Relaxed structures from a DFT study of Ta on Y's site in YOF (R-3m)

They can include metastable forms and reference structures, such as a clean host or a free molecule. Learned potentials proposed many of the starting structures, and made any amorphous part.

A periodic cell (F44O44TaY43, charge -3, atomic moments summing to 0.8 μB), relaxed in r2SCAN:
132
Lattice="-1.8981 -1.0959 12.5995 -11.3886 2.1917 -6.2998 3.7962 -10.9587 -6.2998" pbc="T T T"
O -7.422 -8.865 -10.64
Ta -7.945 -8.546 -8.642
O -5.723 -7.857 -8.608
O -7.583 -4.332 -8.567
Y -5.809 -5.63 -8.084
Y -3.836 -8.801 -8.036
F -1.921 -9.89 -6.994
F -3.859 -6.599 -7.016
F -9.485 -3.269 -6.975
F -7.576 -6.548 -6.893
F -9.364 1.02 -5.711
F -3.757 -8.698 -5.575
F -0.069 -8.73 -5.647
F -9.511 -5.465 -5.598
F -5.678 -5.474 -5.591
F -1.947 -5.484 -5.622
F -7.586 -2.193 -5.616
F -7.591 -8.775 -5.47
Y -5.716 -9.858 -4.594
Y -1.919 -9.844 -4.565
Y -7.605 -6.601 -4.584
Y -3.808 -6.569 -4.557
Y -0.028 -6.571 -4.557
Y -9.493 -3.286 -4.562
Y -5.699 -3.297 -4.581
Y -7.59 -0.002 -4.591
Y 1.949 -9.898 -4.518
O -5.689 -7.66 -3.989
O -1.91 -7.648 -3.975
O 1.813 -7.604 -4.035
O -7.598 -4.388 -4.013
O -3.793 -4.368 -4
O -9.476 -1.115 -4.034
O -5.668 -1.108 -4.032
O -7.554 -0.023 -2.355
O -5.694 -9.86 -2.289
O -1.93 -9.852 -2.287
O -7.604 -6.58 -2.284
O -3.809 -6.561 -2.28
O -0.021 -6.547 -2.272
O -9.496 -3.284 -2.294
O -5.708 -3.295 -2.302
O -1.9 -3.277 -2.291
O -3.796 0.01 -2.294
O -11.243 0.126 -2.31
O 1.777 -9.792 -1.935
Y -9.514 -7.659 -1.731
Y -5.697 -7.671 -1.734
Y -1.894 -7.671 -1.719
Y 1.935 -7.644 -1.75
Y -7.612 -4.386 -1.74
Y -3.802 -4.374 -1.73
Y -0.005 -4.384 -1.736
Y -5.691 -1.102 -1.749
Y -1.894 -1.083 -1.74
Y -9.48 -1.04 -1.748
F -7.585 -8.767 -0.698
F -3.806 -8.765 -0.68
F -9.507 -5.451 -0.699
F -5.7 -5.468 -0.693
F -1.917 -5.469 -0.682
F -7.584 -2.189 -0.701
F -3.819 -2.201 -0.719
F 0.004 -2.192 -0.706
F -0.11 -8.688 -0.615
F -9.226 0.94 -0.549
F -9.487 -7.62 0.61
F -1.947 -1.127 0.603
F -0.044 -10.931 0.706
F -5.675 -7.653 0.668
F -1.96 -7.643 0.725
F -7.597 -4.384 0.665
F -3.795 -4.375 0.678
F -0.008 -4.406 0.664
F -9.511 -1.182 0.72
F -5.703 -1.111 0.665
Y -0.02 -8.757 1.728
Y -7.588 -8.729 1.733
Y -5.69 -5.454 1.746
Y -11.38 -2.207 1.732
Y -7.592 -2.211 1.719
Y -0.028 -2.212 1.732
Y -3.808 -8.761 1.758
Y -9.509 -5.569 1.776
Y -1.918 -5.48 1.761
Y -3.743 -2.127 1.773
O -5.669 -9.868 2.274
O -1.916 -9.856 2.305
O 1.86 -9.845 2.304
O -3.816 -6.566 2.312
O -0.011 -6.565 2.297
O -7.541 -6.547 2.271
O -9.489 -3.323 2.294
O -5.693 -3.288 2.278
O -1.895 -3.335 2.273
O -11.386 -0.026 2.301
O -7.608 -0.011 2.274
O -3.891 0.042 2.265
O -3.801 -8.754 4.03
O -0.026 -8.745 4.023
O -5.717 -5.499 4.017
O -1.909 -5.453 4.017
O -11.39 -2.201 4.006
O -7.58 -2.197 3.983
O -3.864 -2.247 4.019
Y -1.837 -3.105 4.514
Y -3.794 -0.064 4.54
Y -7.588 -0.001 4.543
Y -1.913 -9.846 4.585
Y -3.814 -6.546 4.575
Y -0.022 -6.537 4.571
Y -9.473 -3.287 4.552
Y -5.716 -3.333 4.561
Y -11.383 -0.002 4.566
F -0.006 -10.955 5.598
F -1.912 -7.636 5.624
F -7.602 -4.384 5.632
F -3.803 -4.384 5.636
F -0.004 -4.313 5.563
F -9.426 -1.127 5.566
F -5.715 -1.11 5.622
F -1.983 -1.153 5.736
F -0.011 -6.528 6.959
F -5.69 -3.293 6.986
F -1.884 -3.32 7.01
F -7.583 0.006 6.977
Y -3.789 -4.369 8.021
Y -5.69 -1.085 8.027
Y -1.871 -1.082 8.02
O -1.913 -5.477 8.591
O -3.795 -2.184 8.582
O -1.89 -1.089 10.31

A periodic cell (F44O44TaY43, charge -1, atomic moments summing to 0.8 μB), relaxed in r2SCAN:
132
Lattice="-1.8981 -1.0959 12.5995 -11.3886 2.1917 -6.2998 3.7962 -10.9587 -6.2998" pbc="T T T"
O -7.481 -8.881 -10.573
O -5.721 -7.801 -8.567
O -7.588 -4.365 -8.553
Ta -7.655 -8.489 -8.478
Y -5.735 -5.525 -8.07
Y -3.79 -8.801 -8.024
F -7.582 -6.72 -7.06
F -1.907 -9.883 -6.99
F -3.838 -6.592 -7.015
F -9.491 -3.299 -6.98
F -9.403 1.021 -5.686
F -7.603 -8.799 -5.566
F -0.016 -8.77 -5.615
F -3.748 -8.73 -5.588
F -9.457 -5.507 -5.641
F -5.737 -5.504 -5.641
F -1.927 -5.481 -5.631
F -7.607 -2.188 -5.599
Y -5.712 -9.864 -4.596
Y -1.879 -9.866 -4.556
Y -7.598 -6.619 -4.581
Y -3.803 -6.586 -4.569
Y -0.019 -6.581 -4.565
Y -9.483 -3.295 -4.556
Y -5.703 -3.301 -4.574
Y -7.591 0.008 -4.578
Y 1.996 -9.846 -4.495
O -5.689 -7.675 -4.009
O -1.899 -7.666 -3.993
O 1.848 -7.629 -4.026
O -7.601 -4.402 -4.013
O -3.81 -4.391 -4.016
O -9.515 -1.097 -3.985
O -5.682 -1.11 -4.02
O -5.697 -9.864 -2.293
O -1.917 -9.869 -2.289
O -7.597 -6.585 -2.302
O -3.802 -6.577 -2.292
O -0.001 -6.583 -2.277
O -9.487 -3.262 -2.285
O -5.707 -3.295 -2.3
O -1.907 -3.291 -2.294
O -7.571 -0.015 -2.335
O -3.791 0 -2.287
O -11.406 0.32 -2.32
O 1.84 -9.934 -2.097
Y 1.923 -7.694 -1.756
Y -9.501 -7.675 -1.74
Y -5.695 -7.678 -1.738
Y -1.897 -7.675 -1.728
Y -7.608 -4.382 -1.739
Y -3.803 -4.388 -1.74
Y -0.005 -4.404 -1.74
Y -5.692 -1.107 -1.744
Y -1.894 -1.092 -1.731
Y -9.501 -1.017 -1.734
F -7.594 -8.775 -0.685
F -3.797 -8.77 -0.683
F -0.04 -8.753 -0.671
F -9.497 -5.46 -0.701
F -5.692 -5.47 -0.69
F -1.908 -5.484 -0.684
F -7.599 -2.158 -0.696
F -3.815 -2.207 -0.706
F -0.007 -2.203 -0.699
F -9.298 0.983 -0.591
F -9.479 -7.622 0.636
F -0.05 -10.93 0.718
F -5.685 -7.66 0.672
F -1.911 -7.663 0.703
F -7.599 -4.377 0.668
F -3.773 -4.375 0.691
F -0.003 -4.409 0.671
F -9.519 -1.168 0.712
F -5.676 -1.096 0.691
F -1.931 -1.131 0.669
Y -3.804 -8.769 1.747
Y -0.011 -8.772 1.734
Y -7.608 -8.724 1.721
Y -5.678 -5.466 1.732
Y -11.388 -2.209 1.748
Y -7.602 -2.203 1.727
Y -3.789 -2.17 1.736
Y 0.004 -2.235 1.683
Y -9.491 -5.528 1.767
Y -1.898 -5.48 1.754
O -5.694 -9.856 2.292
O -1.912 -9.858 2.31
O 1.879 -9.864 2.291
O -3.792 -6.573 2.299
O 0.01 -6.577 2.288
O -7.542 -6.538 2.283
O -9.49 -3.318 2.307
O -5.697 -3.292 2.274
O -1.876 -3.289 2.318
O -11.386 -0.021 2.296
O -7.597 -0.006 2.275
O -3.775 0.006 2.32
O -3.792 -8.765 4.027
O -0.008 -8.758 4.015
O -5.697 -5.485 4.019
O -1.898 -5.465 4.018
O -11.394 -2.204 4.008
O -7.582 -2.203 3.994
O -3.825 -2.211 3.986
Y -7.603 -0.005 4.548
Y -1.895 -9.861 4.586
Y -3.798 -6.568 4.568
Y 0.004 -6.556 4.566
Y -9.486 -3.29 4.566
Y -5.703 -3.309 4.557
Y -1.894 -3.212 4.569
Y -11.386 -0.004 4.56
Y -3.839 -0.037 4.599
F -0.002 -4.266 5.517
F 0.014 -10.96 5.636
F -1.897 -7.66 5.623
F -7.598 -4.396 5.619
F -3.778 -4.364 5.613
F -9.444 -1.123 5.579
F -5.708 -1.115 5.624
F -2.071 -1.205 5.706
F 0 -6.519 6.951
F -1.876 -3.353 7.019
F -5.692 -3.302 6.981
F -7.594 0.001 6.99
Y -3.796 -4.383 8.033
Y -5.692 -1.096 8.042
Y -1.879 -1.098 8.01
O -1.913 -5.501 8.6
O -3.795 -2.197 8.586
O -1.895 -1.099 10.308

A periodic cell (F44O44TaY43, charge +1, atomic moments summing to 0.8 μB), relaxed in r2SCAN:
132
Lattice="-1.8981 -1.0959 12.5995 -11.3886 2.1917 -6.2998 3.7962 -10.9587 -6.2998" pbc="T T T"
O -7.594 -8.754 -10.28
O -7.595 -4.365 -8.599
O -5.827 -7.833 -8.48
Ta -7.595 -8.662 -8.183
Y -3.765 -8.812 -7.999
Y -5.707 -5.457 -8.012
F -1.895 -9.878 -6.981
F -3.853 -6.605 -7.042
F -7.593 -6.529 -7.043
F -9.485 -3.285 -6.993
F -7.591 -8.733 -5.938
F 0.006 -8.775 -5.614
F -3.748 -8.739 -5.594
F -9.493 -5.47 -5.619
F -5.695 -5.481 -5.617
F -1.922 -5.503 -5.636
F -7.617 -2.171 -5.595
F -9.507 1.108 -5.607
Y -5.68 -9.872 -4.599
Y 1.891 -9.863 -4.603
Y -7.591 -6.566 -4.588
Y -3.798 -6.583 -4.568
Y -0.004 -6.582 -4.559
Y -5.693 -3.286 -4.558
Y -7.594 0.001 -4.56
Y -1.889 -9.866 -4.549
Y -9.493 -3.276 -4.548
O -5.723 -7.692 -4.046
O -1.884 -7.67 -3.997
O 1.895 -7.719 -3.972
O -7.596 -4.383 -4.012
O -3.8 -4.393 -4.007
O -9.531 -1.073 -3.967
O -5.691 -1.1 -4.011
O -5.694 -9.861 -2.299
O -1.905 -9.873 -2.282
O -7.587 -6.574 -2.303
O -3.805 -6.587 -2.307
O 0.011 -6.576 -2.283
O -9.478 -3.277 -2.278
O -5.692 -3.295 -2.287
O -1.897 -3.29 -2.297
O -7.566 -0.02 -2.311
O -3.787 -0.001 -2.291
O -11.385 0.275 -2.261
O 2.028 -10.019 -2.184
Y -9.48 -7.672 -1.759
Y -5.695 -7.676 -1.751
Y -1.893 -1.1 -1.752
Y -1.896 -7.675 -1.733
Y 1.909 -7.644 -1.714
Y -7.591 -4.388 -1.732
Y -3.795 -4.391 -1.736
Y -0.006 -4.386 -1.743
Y -9.471 -1.066 -1.71
Y -5.676 -1.11 -1.733
F -7.595 -8.769 -0.679
F -3.796 -8.762 -0.678
F 0.053 -8.794 -0.74
F -9.492 -5.489 -0.685
F -5.682 -5.481 -0.677
F -1.904 -5.485 -0.69
F -7.583 -2.184 -0.672
F -3.783 -2.196 -0.682
F 0.002 -2.188 -0.683
F -9.346 1.005 -0.628
F -0.036 -10.929 0.702
F -9.486 -7.678 0.684
F -5.707 -7.675 0.683
F -1.869 -7.681 0.679
F -7.599 -4.421 0.704
F -3.773 -4.375 0.711
F 0.001 -4.377 0.682
F -9.502 -1.151 0.708
F -5.661 -1.094 0.711
F -1.883 -1.088 0.693
Y -7.583 -8.768 1.7
Y -3.797 -8.767 1.743
Y 0.003 -8.768 1.729
Y -9.488 -5.487 1.742
Y -5.688 -5.487 1.741
Y -1.889 -5.477 1.745
Y -11.391 -2.191 1.731
Y -7.594 -2.201 1.739
Y -3.795 -2.197 1.738
Y 0.001 -2.189 1.712
O 1.931 -9.882 2.25
O -11.39 0.044 2.249
O -1.904 -9.857 2.295
O -5.726 -9.839 2.331
O -7.59 -6.632 2.34
O -3.791 -6.581 2.29
O 0.007 -6.569 2.296
O -9.492 -3.301 2.296
O -5.697 -3.301 2.285
O -1.855 -3.27 2.331
O -7.593 -0.003 2.28
O -3.758 0.02 2.332
O -3.79 -8.772 4.021
O 0.018 -8.771 3.991
O -5.7 -5.481 4.015
O -1.899 -5.475 4.014
O -11.398 -2.174 3.985
O -7.597 -2.19 4.011
O -3.822 -2.208 3.985
Y -11.39 0.013 4.537
Y -1.89 -9.86 4.559
Y -3.791 -6.578 4.565
Y 0.007 -6.57 4.562
Y -9.498 -3.271 4.561
Y -5.706 -3.297 4.565
Y -1.914 -3.261 4.585
Y -7.605 0.004 4.564
Y -3.824 -0.046 4.599
F -0.001 -4.303 5.54
F 0.007 -10.957 5.628
F -1.879 -7.676 5.614
F -7.614 -4.393 5.614
F -3.786 -4.374 5.608
F -9.508 -1.09 5.616
F -5.699 -1.104 5.623
F -2.032 -1.183 5.663
F 0.009 -6.562 6.983
F -5.702 -3.302 6.98
F -1.887 -3.341 7.005
F -7.619 0.006 7.001
Y -3.802 -4.395 8.031
Y -5.7 -1.097 8.038
Y -1.911 -1.105 7.998
O -1.906 -5.501 8.588
O -3.795 -2.197 8.571
O -1.903 -1.094 10.298

A periodic cell (F44O44TaY43, charge +2), relaxed in r2SCAN:
132
Lattice="-1.8981 -1.0959 12.5995 -11.3886 2.1917 -6.2998 3.7962 -10.9587 -6.2998" pbc="T T T"
O -7.602 -8.775 -10.239
O -7.59 -4.338 -8.627
O -5.973 -7.838 -8.474
Ta -7.612 -8.782 -8.227
Y -3.747 -8.825 -7.993
Y -5.721 -5.423 -7.995
F -3.894 -6.639 -7.1
F -1.895 -9.878 -6.989
F -7.594 -6.377 -6.951
F -9.471 -3.268 -6.998
F -7.54 -8.74 -6.113
F -1.939 -5.523 -5.657
F 0.017 -8.785 -5.628
F -3.731 -8.736 -5.595
F -5.636 -5.459 -5.6
F -9.532 -5.437 -5.6
F -7.622 -2.155 -5.586
F -9.516 1.116 -5.605
Y -5.652 -9.874 -4.604
Y 1.882 -9.844 -4.648
Y -3.791 -6.581 -4.57
Y 0.003 -6.579 -4.569
Y -7.576 -6.538 -4.6
Y -5.679 -3.282 -4.556
Y -7.587 -0.003 -4.56
Y -1.877 -9.863 -4.55
Y -9.486 -3.28 -4.544
O -5.729 -7.696 -4.068
O -1.867 -7.673 -4.001
O 1.9 -7.726 -3.974
O -7.584 -4.378 -4.016
O -3.782 -4.387 -3.999
O -5.681 -1.098 -4.014
O -9.545 -1.066 -3.948
O -5.682 -9.86 -2.311
O -1.891 -9.877 -2.284
O -7.574 -6.572 -2.304
O -3.796 -6.594 -2.321
O 0.023 -6.564 -2.29
O -9.459 -3.291 -2.27
O -5.676 -3.296 -2.286
O -1.882 -3.285 -2.298
O -7.545 -0.032 -2.317
O -3.775 0.001 -2.295
O 2.16 -9.984 -2.199
O -11.359 0.284 -2.193
Y -9.462 -7.672 -1.781
Y -5.684 -7.675 -1.765
Y 0 -4.381 -1.76
Y -1.889 -1.101 -1.759
Y -1.883 -7.671 -1.74
Y 1.929 -7.601 -1.705
Y -7.568 -4.399 -1.729
Y -3.78 -4.393 -1.735
Y -9.41 -1.112 -1.69
Y -5.652 -1.113 -1.734
F 0.099 -8.814 -0.78
F -7.587 -8.772 -0.69
F -3.787 -8.76 -0.682
F -9.485 -5.506 -0.685
F -5.663 -5.485 -0.673
F -1.899 -5.486 -0.691
F -7.556 -2.191 -0.667
F -3.765 -2.195 -0.678
F 0.014 -2.187 -0.68
F -9.308 0.99 -0.648
F -0.009 -10.946 0.683
F -9.477 -7.711 0.688
F -5.711 -7.687 0.677
F -1.845 -7.688 0.667
F -7.589 -4.431 0.71
F -3.757 -4.366 0.725
F 0.006 -4.374 0.675
F -9.484 -1.151 0.696
F -5.632 -1.084 0.72
F -1.864 -1.082 0.692
Y -7.565 -8.758 1.661
Y -3.791 -8.773 1.735
Y 0.016 -8.765 1.717
Y -9.481 -5.477 1.73
Y -5.683 -5.488 1.743
Y -1.887 -5.486 1.742
Y -11.382 -2.185 1.712
Y -7.579 -2.2 1.742
Y -3.784 -2.195 1.742
Y 0.011 -2.226 1.656
O 1.964 -9.888 2.22
O -11.38 0.063 2.217
O -1.893 -9.86 2.279
O -3.79 -6.592 2.283
O 0.004 -6.56 2.305
O -9.486 -3.288 2.283
O -5.684 -3.298 2.288
O -7.576 0 2.276
O -5.752 -9.826 2.355
O -7.587 -6.652 2.353
O -1.826 -3.26 2.352
O -3.719 0.035 2.353
O -3.784 -8.789 4.013
O 0.037 -8.779 3.971
O -5.702 -5.476 4.018
O -1.912 -5.487 4.016
O -11.398 -2.159 3.964
O -7.592 -2.182 4.011
O -3.818 -2.206 4
Y -1.879 -9.862 4.542
Y -11.378 0.021 4.516
Y -3.801 -6.596 4.559
Y 0.012 -6.581 4.559
Y -9.497 -3.251 4.551
Y -5.711 -3.295 4.567
Y -1.951 -3.312 4.6
Y -7.598 0.009 4.565
Y -3.829 -0.042 4.601
F 0.004 -4.293 5.522
F 0.021 -10.955 5.618
F -1.87 -7.685 5.605
F -7.627 -4.385 5.612
F -3.788 -4.386 5.606
F -9.513 -1.08 5.612
F -5.692 -1.09 5.62
F -1.954 -1.135 5.591
F 0.02 -6.562 6.974
F -5.698 -3.301 6.97
F -1.896 -3.309 6.981
F -7.632 0.011 7.006
Y -3.803 -4.397 8.028
Y -5.699 -1.098 8.031
Y -1.922 -1.113 7.998
O -1.903 -5.495 8.562
O -3.795 -2.198 8.567
O -1.897 -1.097 10.283

A periodic cell (F22O22TaY21, charge +2), relaxed in r2SCAN:
66
Lattice="7.5924 -6.5752 0 -7.5924 -2.1917 6.2998 -1.8981 -7.6711 -6.2998" pbc="T T T"
F -0.053 -8.744 -5.589
Y 3.728 -13.109 -4.654
Y -1.917 -9.899 -4.63
Y 1.865 -9.842 -4.543
O 1.927 -14.199 -3.964
O 3.76 -10.996 -3.973
O 1.853 -7.636 -3.964
O -0.07 -10.932 -3.95
O -1.922 -7.635 -3.945
O 0.009 -13.139 -2.258
O 1.907 -9.858 -2.269
O 5.686 -9.879 -2.277
O -5.705 -9.848 -2.277
O -3.578 -6.708 -2.276
O -0.238 -6.726 -2.28
O -1.887 -9.541 -2.246
Ta -1.91 -7.636 -1.996
Y -3.853 -10.958 -1.69
Y 0.039 -10.95 -1.691
Y 3.815 -10.933 -1.703
Y -5.706 -7.693 -1.708
Y 1.919 -7.69 -1.697
Y 5.693 -7.653 -1.746
Y -0.018 -4.362 -1.718
F 1.789 -5.528 -0.758
F 1.991 -12.082 -0.743
F -5.716 -12.025 -0.668
F -1.917 -11.928 -0.748
F -7.587 -8.758 -0.679
F 3.794 -8.77 -0.687
F -3.739 -8.721 -0.698
F -0.026 -8.729 -0.673
F -1.898 -5.64 -0.74
F -0.018 -2.2 -0.679
F -1.906 -14.226 0.67
F -3.833 -10.963 0.726
F 0.033 -11.008 0.674
F -5.697 -7.679 0.673
F -1.899 -7.681 0.717
F 5.712 -7.652 0.704
F 1.935 -7.649 0.712
F -3.729 -4.366 0.687
F -0.038 -4.374 0.672
F 3.72 -4.375 0.679
Y -1.904 -12.06 1.744
Y -3.771 -8.755 1.734
Y -0.014 -8.752 1.724
Y -7.549 -8.74 1.655
Y -1.908 -5.504 1.749
Y 3.806 -8.758 1.756
Y -5.689 -5.475 1.751
Y 1.88 -5.475 1.768
O -1.889 -9.892 2.293
O 1.909 -9.858 2.286
O -7.589 -6.625 2.329
O -3.815 -6.569 2.3
O 0.003 -6.558 2.305
O -1.847 -3.262 2.361
O -3.798 -8.773 4.016
O -0.01 -8.748 4.015
O -5.727 -5.47 4.017
O -1.927 -5.471 4.027
Y -3.827 -6.571 4.558
Y -0.018 -6.556 4.56
Y -5.716 -3.282 4.553
F -1.927 -7.656 5.637

A periodic cell (F44O44TaY43, charge -2), relaxed in r2SCAN:
132
Lattice="-1.8981 -1.0959 12.5995 -11.3886 2.1917 -6.2998 3.7962 -10.9587 -6.2998" pbc="T T T"
O -7.345 -8.891 -10.629
O -5.82 -7.804 -8.606
O -7.582 -4.346 -8.575
Ta -7.795 -8.603 -8.509
Y -5.76 -5.535 -8.063
Y -3.84 -8.782 -8.037
F -1.939 -9.882 -7.008
F -7.544 -6.579 -6.98
F -3.872 -6.596 -7.041
F -9.483 -3.267 -6.978
F -9.339 1 -5.743
F -7.597 -8.769 -5.552
F -3.75 -8.697 -5.586
F -0.072 -8.73 -5.643
F -9.494 -5.47 -5.614
F -5.683 -5.464 -5.607
F -1.951 -5.483 -5.635
F -7.602 -2.172 -5.606
Y -5.709 -9.851 -4.604
Y -1.885 -9.843 -4.564
Y -7.606 -6.598 -4.601
Y -3.802 -6.568 -4.559
Y -0.008 -6.588 -4.556
Y -9.492 -3.276 -4.562
Y -5.702 -3.287 -4.575
Y -7.596 0.011 -4.592
Y 2.034 -9.927 -4.42
O -5.696 -7.658 -4.011
O -1.903 -7.646 -3.977
O 1.856 -7.627 -4.013
O -7.601 -4.382 -4.021
O -3.798 -4.364 -4.005
O -9.508 -1.091 -4.008
O -5.675 -1.096 -4.03
O -7.577 -0.004 -2.356
O -5.692 -9.851 -2.302
O -1.92 -9.848 -2.294
O -7.601 -6.575 -2.299
O -3.812 -6.559 -2.29
O -0.012 -6.557 -2.274
O -9.494 -3.267 -2.292
O -5.708 -3.283 -2.301
O -1.898 -3.274 -2.293
O -3.795 0.015 -2.291
O -11.342 0.233 -2.3
O 1.837 -9.828 -1.87
Y -5.697 -1.088 -1.751
Y -9.51 -7.664 -1.73
Y -5.699 -7.663 -1.746
Y -1.898 -7.663 -1.723
Y 1.92 -7.661 -1.735
Y -7.609 -4.381 -1.746
Y -3.801 -4.369 -1.734
Y -0.003 -4.386 -1.745
Y -1.887 -1.07 -1.736
Y -9.497 -1.025 -1.75
F -7.584 -8.762 -0.701
F -3.802 -8.76 -0.686
F -9.501 -5.453 -0.701
F -5.698 -5.459 -0.691
F -1.914 -5.469 -0.687
F -7.591 -2.158 -0.708
F -3.811 -2.191 -0.711
F 0.002 -2.186 -0.709
F -0.108 -8.702 -0.628
F -9.26 0.974 -0.583
F -9.471 -7.619 0.645
F -1.927 -1.123 0.646
F -0.025 -10.939 0.7
F -5.674 -7.643 0.665
F -1.951 -7.639 0.726
F -7.596 -4.368 0.662
F -3.786 -4.37 0.682
F -0.012 -4.397 0.663
F -9.512 -1.165 0.701
F -5.682 -1.092 0.676
Y -0.013 -8.759 1.73
Y -7.576 -8.713 1.706
Y -5.685 -5.447 1.74
Y -11.384 -2.196 1.731
Y -7.59 -2.194 1.715
Y -0.022 -2.206 1.702
Y -3.8 -8.757 1.756
Y -9.507 -5.526 1.761
Y -1.912 -5.473 1.752
Y -3.766 -2.135 1.757
O -1.909 -9.853 2.303
O -5.691 -9.844 2.293
O 1.873 -9.847 2.295
O -3.812 -6.562 2.311
O -0.003 -6.563 2.291
O -7.553 -6.53 2.288
O -9.487 -3.304 2.293
O -5.688 -3.279 2.273
O -1.898 -3.31 2.299
O -11.38 -0.01 2.279
O -7.599 0.002 2.266
O -3.831 0.029 2.303
O -3.8 -8.756 4.031
O -0.016 -8.746 4.016
O -5.706 -5.476 4.024
O -1.906 -5.459 4.015
O -11.391 -2.191 3.996
O -7.574 -2.192 3.975
O -3.838 -2.216 4.011
Y -9.479 -3.281 4.549
Y -1.887 -3.191 4.541
Y -7.591 0.008 4.537
Y -1.899 -9.85 4.596
Y -3.806 -6.556 4.573
Y -0.009 -6.549 4.564
Y -5.707 -3.299 4.557
Y -11.381 0.008 4.55
Y -3.799 -0.018 4.568
F -0.009 -4.291 5.538
F -9.409 -1.129 5.547
F 0.012 -10.956 5.603
F -1.899 -7.631 5.621
F -7.608 -4.377 5.62
F -3.781 -4.364 5.621
F -5.714 -1.093 5.625
F -1.958 -1.169 5.661
F 0.002 -6.525 6.959
F -5.691 -3.292 6.975
F -1.883 -3.318 7.008
F -7.6 0.019 6.988
Y -3.791 -4.368 8.03
Y -5.689 -1.081 8.032
Y -1.871 -1.078 7.998
O -1.911 -5.486 8.584
O -3.793 -2.179 8.579
O -1.884 -1.086 10.292

A periodic cell (F22O22TaY21, charge -2), relaxed in r2SCAN:
66
Lattice="7.5924 -6.5752 0 -7.5924 -2.1917 6.2998 -1.8981 -7.6711 -6.2998" pbc="T T T"
F -0.018 -8.804 -5.552
Y 3.86 -13.178 -4.503
Y -1.875 -9.932 -4.467
Y 1.933 -9.902 -4.512
O 0.088 -11.002 -3.963
O 3.781 -11.034 -4
O 1.911 -7.687 -3.977
O -1.884 -7.738 -3.905
O 5.687 -9.698 -2.46
O -0.012 -13.226 -2.288
O -1.847 -10.047 -2.272
O -5.733 -9.928 -2.287
O 1.987 -9.904 -2.273
O -3.781 -6.766 -2.153
O 0.028 -6.779 -2.176
Ta -1.877 -7.159 -1.828
Y -3.76 -10.983 -1.698
Y 0.058 -10.982 -1.706
Y 4.009 -11.008 -1.673
Y -5.724 -7.766 -1.675
Y 1.968 -7.759 -1.691
Y 5.725 -7.659 -1.722
Y -0.2 -4.439 -1.655
F -1.905 -12.154 -0.653
F 1.917 -12.137 -0.714
F 1.89 -5.534 -0.712
F 0.039 -2.209 -0.693
F -5.689 -12.081 -0.628
F -3.963 -8.934 -0.581
F 0.2 -8.928 -0.574
F -7.589 -8.82 -0.631
F 3.814 -8.758 -0.643
F -1.887 -3.864 -0.144
F -1.893 -7.58 0.379
F -1.866 -14.315 0.697
F 0.008 -11.098 0.718
F -5.739 -7.681 0.736
F 1.976 -7.659 0.742
F 5.757 -7.667 0.721
F 3.799 -4.457 0.681
F -3.763 -11.057 0.758
F -3.96 -4.448 0.764
F 0.189 -4.423 0.797
Y -1.896 -5.447 1.614
Y -1.882 -12.124 1.726
Y -3.796 -8.797 1.718
Y 0.021 -8.784 1.708
Y -7.624 -8.786 1.811
Y 3.826 -8.817 1.757
Y -5.706 -5.53 1.788
Y 1.951 -5.519 1.759
O -1.874 -9.775 2.208
O 1.865 -9.877 2.316
O -3.75 -6.63 2.262
O -0.03 -6.613 2.258
O -7.561 -6.632 2.354
O 3.857 -6.612 2.351
O -1.909 -3.299 2.381
O -3.762 -8.796 4.024
O 0.013 -8.775 4.028
O -5.654 -5.51 4.016
O -1.907 -5.51 3.996
Y -0.028 -6.593 4.536
Y -3.797 -6.601 4.56
Y -5.705 -3.347 4.59
F -1.881 -7.666 5.653
